Relaxed structures: Ir2Co3PtAl2

Biaxial strain was applied to Ir2Co3PtAl2 in the (001) plane. Positive strain is tensile. Indices refer to the conventional cell of the ordered crystal (Pmmm). On the tetragonal axes of the simpler crystal in which Co and Pt aren't told apart, (001) is of the type {001}. The atoms and the rest of the lattice relaxed, so that the only stress is the imposed one.

Ir2Co3PtAl2 (Pmmm), -1% biaxial strain in the (001) plane, spin-polarized, relaxed in r2SCAN:
{"group": "Pmmm", "cell": {"a": 3.671, "b": 3.673, "c": 7.741}, "sites": [["Al", "1b", 0.5, 0, 0], ["Al", "1g", 0, 0.5, 0.5], ["Co", "1e", 0, 0.5, 0], ["Co", "2t", 0.5, 0.5, 0.242], ["Ir", "2q", 0, 0, 0.238], ["Pt", "1d", 0.5, 0, 0.5]]}

Ir2Co3PtAl2 (Pmmm), -1% biaxial strain in the (001) plane, spin-polarized, relaxed in PBEsol:
{"group": "Pmmm", "cell": {"a": 3.604, "b": 3.721, "c": 7.505}, "sites": [["Al", "1d", 0.5, 0, 0.5], ["Al", "1e", 0, 0.5, 0], ["Co", "1b", 0.5, 0, 0], ["Co", "2t", 0.5, 0.5, 0.2393], ["Ir", "2q", 0, 0, 0.2387], ["Pt", "1g", 0, 0.5, 0.5]]}

Ir2Co3PtAl2 (Pmmm), -0.5% biaxial strain in the (001) plane, spin-polarized, relaxed in r2SCAN:
{"group": "Pmmm", "cell": {"a": 3.69, "b": 3.691, "c": 7.697}, "sites": [["Al", "1b", 0.5, 0, 0], ["Al", "1g", 0, 0.5, 0.5], ["Co", "1e", 0, 0.5, 0], ["Co", "2t", 0.5, 0.5, 0.2421], ["Ir", "2q", 0, 0, 0.2377], ["Pt", "1d", 0.5, 0, 0.5]]}

Ir2Co3PtAl2 (Pmmm), -0.5% biaxial strain in the (001) plane, spin-polarized, relaxed in PBEsol:
{"group": "Pmmm", "cell": {"a": 3.622, "b": 3.74, "c": 7.456}, "sites": [["Al", "1d", 0.5, 0, 0.5], ["Al", "1e", 0, 0.5, 0], ["Co", "1b", 0.5, 0, 0], ["Co", "2t", 0.5, 0.5, 0.2392], ["Ir", "2q", 0, 0, 0.2385], ["Pt", "1g", 0, 0.5, 0.5]]}

Ir2Co3PtAl2 (Pmmm), +0.5% biaxial strain in the (001) plane, spin-polarized, relaxed in r2SCAN:
{"group": "Pmmm", "cell": {"a": 3.727, "b": 3.728, "c": 7.608}, "sites": [["Al", "1b", 0.5, 0, 0], ["Al", "1g", 0, 0.5, 0.5], ["Co", "1e", 0, 0.5, 0], ["Co", "2t", 0.5, 0.5, 0.2424], ["Ir", "2q", 0, 0, 0.2368], ["Pt", "1d", 0.5, 0, 0.5]]}

Ir2Co3PtAl2 (Pmmm), +0.5% biaxial strain in the (001) plane, spin-polarized, relaxed in PBEsol:
{"group": "Pmmm", "cell": {"a": 3.658, "b": 3.777, "c": 7.357}, "sites": [["Al", "1d", 0.5, 0, 0.5], ["Al", "1e", 0, 0.5, 0], ["Co", "1b", 0.5, 0, 0], ["Co", "2t", 0.5, 0.5, 0.2388], ["Ir", "2q", 0, 0, 0.2379], ["Pt", "1g", 0, 0.5, 0.5]]}

Ir2Co3PtAl2 (Pmmm), +1% biaxial strain in the (001) plane, spin-polarized, relaxed in r2SCAN:
{"group": "Pmmm", "cell": {"a": 3.745, "b": 3.747, "c": 7.56}, "sites": [["Al", "1b", 0.5, 0, 0], ["Al", "1g", 0, 0.5, 0.5], ["Co", "1e", 0, 0.5, 0], ["Co", "2t", 0.5, 0.5, 0.2425], ["Ir", "2q", 0, 0, 0.2363], ["Pt", "1d", 0.5, 0, 0.5]]}

Ir2Co3PtAl2 (Pmmm), +1% biaxial strain in the (001) plane, spin-polarized, relaxed in PBEsol:
{"group": "Pmmm", "cell": {"a": 3.676, "b": 3.796, "c": 7.308}, "sites": [["Al", "1d", 0.5, 0, 0.5], ["Al", "1e", 0, 0.5, 0], ["Co", "1b", 0.5, 0, 0], ["Co", "2t", 0.5, 0.5, 0.2385], ["Ir", "2q", 0, 0, 0.2376], ["Pt", "1g", 0, 0.5, 0.5]]}

Ir2Co3PtAl2 (Pmmm), +1% biaxial strain in the (001) plane, other dimensions held, spin-polarized, relaxed in r2SCAN:
{"group": "Pmmm", "cell": {"a": 3.745, "b": 3.747, "c": 7.653}, "sites": [["Al", "1b", 0.5, 0, 0], ["Al", "1g", 0, 0.5, 0.5], ["Co", "1e", 0, 0.5, 0], ["Co", "2t", 0.5, 0.5, 0.2427], ["Ir", "2q", 0, 0, 0.2368], ["Pt", "1d", 0.5, 0, 0.5]]}

Ir2Co3PtAl2 (Pmmm), +1% biaxial strain in the (001) plane, other dimensions held, spin-polarized, relaxed in PBEsol:
{"group": "Pmmm", "cell": {"a": 3.676, "b": 3.796, "c": 7.407}, "sites": [["Al", "1d", 0.5, 0, 0.5], ["Al", "1e", 0, 0.5, 0], ["Co", "1b", 0.5, 0, 0], ["Co", "2t", 0.5, 0.5, 0.2387], ["Ir", "2q", 0, 0, 0.238], ["Pt", "1g", 0, 0.5, 0.5]]}
